Relaxed structures: Bi4As2Se3

A uniaxial stress strained Bi4As2Se3 along [1-100]. Positive strain is tensile. Indices refer to the conventional cell of the ordered crystal (P-3m1). The atoms and the rest of the lattice relaxed, so that the only stress is the imposed one.

Bi4As2Se3 (P-3m1), relaxed in HSE06+D3 (VASP):
{"group": "P-3m1", "cell": {"a": 4.154, "c": 16.796}, "sites": [["As", "2d", "1/3", "2/3", 0.7924], ["Bi", "2c", 0, 0, 0.3243], ["Bi", "2d", "1/3", "2/3", 0.1147], ["Se", "1a", 0, 0, 0], ["Se", "2d", "1/3", "2/3", 0.414]]}

Bi4As2Se3 (P-3m1), relaxed in rVV10 (our DFT code):
{"group": "P-3m1", "cell": {"a": 4.265, "c": 16.727}, "sites": [["As", "2d", "1/3", "2/3", 0.7868], ["Bi", "2c", 0, 0, 0.3322], ["Bi", "2d", "1/3", "2/3", 0.1168], ["Se", "1a", 0, 0, 0], ["Se", "2d", "1/3", "2/3", 0.4256]]}

Bi4As2Se3 (P-3m1), relaxed in r2SCAN+D3(BJ) (our DFT code):
{"group": "P-3m1", "cell": {"a": 4.168, "c": 16.709}, "sites": [["As", "2d", "1/3", "2/3", 0.7903], ["Bi", "2c", 0, 0, 0.3265], ["Bi", "2d", "1/3", "2/3", 0.1154], ["Se", "1a", 0, 0, 0], ["Se", "2d", "1/3", "2/3", 0.4179]]}

Bi4As2Se3 (P-3m1), -1% uniaxial strain along [1-100], relaxed in HSE06+D3 (VASP):
{"group": "C2/m", "cell": {"a": 7.125, "b": 4.166, "c": 16.852, "beta": 90.35}, "sites": [["As", "4i", 0.1669, 0.5, 0.7925], ["Bi", "4i", 0.001, 0, 0.6759], ["Bi", "4i", 0.1659, 0.5, 0.1145], ["Se", "2a", 0, 0, 0], ["Se", "4i", 0.1664, 0.5, 0.414]]}

Bi4As2Se3 (P-3m1), -1% uniaxial strain along [1-100], relaxed in rVV10 (our DFT code):
{"group": "C2/m", "cell": {"a": 7.312, "b": 4.275, "c": 16.792, "beta": 90.33}, "sites": [["As", "4i", 0.1668, 0.5, 0.7869], ["Bi", "4i", 0.0005, 0, 0.668], ["Bi", "4i", 0.1661, 0.5, 0.1167], ["Se", "2a", 0, 0, 0], ["Se", "4i", 0.1665, 0.5, 0.4254]]}

Bi4As2Se3 (P-3m1), -1% uniaxial strain along [1-100], relaxed in r2SCAN+D3(BJ) (our DFT code):
{"group": "C2/m", "cell": {"a": 7.148, "b": 4.179, "c": 16.772, "beta": 90.36}, "sites": [["As", "4i", 0.1669, 0.5, 0.7903], ["Bi", "4i", 0.0008, 0, 0.6737], ["Bi", "4i", 0.1659, 0.5, 0.1153], ["Se", "2a", 0, 0, 0], ["Se", "4i", 0.1666, 0.5, 0.4178]]}

Bi4As2Se3 (P-3m1), -2% uniaxial strain along [1-100], relaxed in HSE06+D3 (VASP):
{"group": "C2/m", "cell": {"a": 7.053, "b": 4.176, "c": 16.914, "beta": 90.68}, "sites": [["As", "4i", 0.1674, 0.5, 0.7926], ["Bi", "4i", 0.0023, 0, 0.6761], ["Bi", "4i", 0.165, 0.5, 0.1145], ["Se", "2a", 0, 0, 0], ["Se", "4i", 0.1658, 0.5, 0.4139]]}

Bi4As2Se3 (P-3m1), -2% uniaxial strain along [1-100], relaxed in rVV10 (our DFT code):
{"group": "C2/m", "cell": {"a": 7.239, "b": 4.287, "c": 16.852, "beta": 90.69}, "sites": [["As", "4i", 0.1669, 0.5, 0.787], ["Bi", "4i", 0.0007, 0, 0.6682], ["Bi", "4i", 0.1657, 0.5, 0.1166], ["Se", "2a", 0, 0, 0], ["Se", "4i", 0.1666, 0.5, 0.4253]]}

Bi4As2Se3 (P-3m1), -2% uniaxial strain along [1-100], relaxed in r2SCAN+D3(BJ) (our DFT code):
{"group": "C2/m", "cell": {"a": 7.076, "b": 4.19, "c": 16.832, "beta": 90.73}, "sites": [["As", "4i", 0.1671, 0.5, 0.7904], ["Bi", "4i", 0.0014, 0, 0.6739], ["Bi", "4i", 0.1652, 0.5, 0.1152], ["Se", "2a", 0, 0, 0], ["Se", "4i", 0.1666, 0.5, 0.4177]]}

Bi4As2Se3 (P-3m1), -3% uniaxial strain along [1-100], relaxed in HSE06+D3 (VASP):
{"group": "C2/m", "cell": {"a": 6.982, "b": 4.188, "c": 16.974, "beta": 91.09}, "sites": [["As", "4i", 0.1675, 0.5, 0.7926], ["Bi", "4i", 0.0026, 0, 0.6762], ["Bi", "4i", 0.1645, 0.5, 0.1144], ["Se", "2a", 0, 0, 0], ["Se", "4i", 0.1662, 0.5, 0.4138]]}

Bi4As2Se3 (P-3m1), -3% uniaxial strain along [1-100], relaxed in rVV10 (our DFT code):
{"group": "C2/m", "cell": {"a": 7.165, "b": 4.298, "c": 16.919, "beta": 91.06}, "sites": [["As", "4i", 0.167, 0.5, 0.7871], ["Bi", "4i", 0.0009, 0, 0.6684], ["Bi", "4i", 0.1653, 0.5, 0.1166], ["Se", "2a", 0, 0, 0], ["Se", "4i", 0.1667, 0.5, 0.4252]]}

Bi4As2Se3 (P-3m1), -3% uniaxial strain along [1-100], relaxed in r2SCAN+D3(BJ) (our DFT code):
{"group": "C2/m", "cell": {"a": 7.004, "b": 4.203, "c": 16.894, "beta": 91.13}, "sites": [["As", "4i", 0.1672, 0.5, 0.7904], ["Bi", "4i", 0.0019, 0, 0.6741], ["Bi", "4i", 0.1647, 0.5, 0.1152], ["Se", "2a", 0, 0, 0], ["Se", "4i", 0.1666, 0.5, 0.4176]]}

Bi4As2Se3 (P-3m1), -3% uniaxial strain along [1-100], other dimensions held, relaxed in HSE06+D3 (VASP):
{"group": "C2/m", "cell": {"a": 6.981, "b": 4.155, "c": 16.795, "beta": 90.0}, "sites": [["As", "4i", 0.172, 0.5, 0.2093], ["Bi", "4i", 0.0093, 0, 0.3263], ["Bi", "4i", 0.1635, 0.5, 0.8847], ["Se", "2a", 0, 0, 0], ["Se", "4i", 0.1561, 0.5, 0.5824]]}

Bi4As2Se3 (P-3m1), -3% uniaxial strain along [1-100], other dimensions held, relaxed in rVV10 (our DFT code):
{"group": "C2/m", "cell": {"a": 7.165, "b": 4.265, "c": 16.727, "beta": 90.0}, "sites": [["As", "4i", 0.1694, 0.5, 0.2143], ["Bi", "4i", 0.0036, 0, 0.3329], ["Bi", "4i", 0.1658, 0.5, 0.883], ["Se", "2a", 0, 0, 0], ["Se", "4i", 0.1612, 0.5, 0.5723]]}

Bi4As2Se3 (P-3m1), -3% uniaxial strain along [1-100], other dimensions held, relaxed in r2SCAN+D3(BJ) (our DFT code):
{"group": "C2/m", "cell": {"a": 7.004, "b": 4.169, "c": 16.706, "beta": 90.0}, "sites": [["As", "4i", 0.171, 0.5, 0.2113], ["Bi", "4i", 0.007, 0, 0.3279], ["Bi", "4i", 0.1643, 0.5, 0.8841], ["Se", "2a", 0, 0, 0], ["Se", "4i", 0.1582, 0.5, 0.5791]]}
